Magnetic moments of YCr4Ge2 (P42/mnm)

The starting structure is that of YRe4Si2 (P42/mnm), with Re replaced by Cr, and Si replaced by Ge.

Method
VASP relaxed the atoms and the lattice in PBE, with PBE PAW potentials (Cr_pv, Ge_d, Y_sv), a 520 eV cutoff, Gaussian smearing of 0.1 eV and 4×4×7 k-points along the computed cell's own vectors. The spins are collinear and spin–orbit coupling is left out, so no moment has an orbital part. An atom's moment is the part within a sphere round it, so the atoms' moments needn't add up to the cell's.

Computing times, on virtual CPUs of a shared server
Method | k-points | Work | Runs | Total CPU time
PBE (VASP) | 4×4×7 | 1 cell of 14 atoms, relaxed | 11 | 16 h
A total includes any relaxation, mostly from another method's geometry, and further runs for band edges, spin states, other properties or references, whose cells and meshes can differ.

A machine-learned potential finds that the relaxed structure, once disturbed, distorts and gains about 64 meV per atom or more. The PBE formation energy is against the pure elements, each relaxed by the same method, and has no fitted corrections. In a test on known compounds, such values lay typically 0.05 eV per atom from measured enthalpies, and over 0.18 in one case of ten. It doesn't show whether the crystal is stable against other compounds.

Structure
The crystal is tetragonal, P42/mnm (No. 136), with a = 7.222 Å, c = 4.133 Å. These and the sites are of the conventional cell, and the computed one has 14 atoms.

Element | Site | Position | Spin moment in PBE (μB)
Cr | 8i | 0.0957, 0.3871, 0 | 0.00
Ge | 4g | 0.2109, 0.7891, 0 | 0.00
Y | 2b | 0, 0, 1/2 | 0.00

Results
Net spin moment of the 14-atom cell: PBE gives 0.00 μB
Formation energy: PBE gives −0.099 eV/atom
Volume: PBE gives 15.40 Å³ per atom

In PBE the state given has no atom with a moment of 0.1 μB or more, and no gap or one of under 0.1 eV. Its spins started with sizes of 3 μB on Cr. The crystal was first relaxed from a start with parallel spins, and two other patterns of signs were then tried at that geometry. Both ended with much the same moments as the first. An order that wasn't tried may lie lower. The relaxation kept the symmetry of the atoms and their starting spins. Any distortions of under 0.02 Å were then averaged out.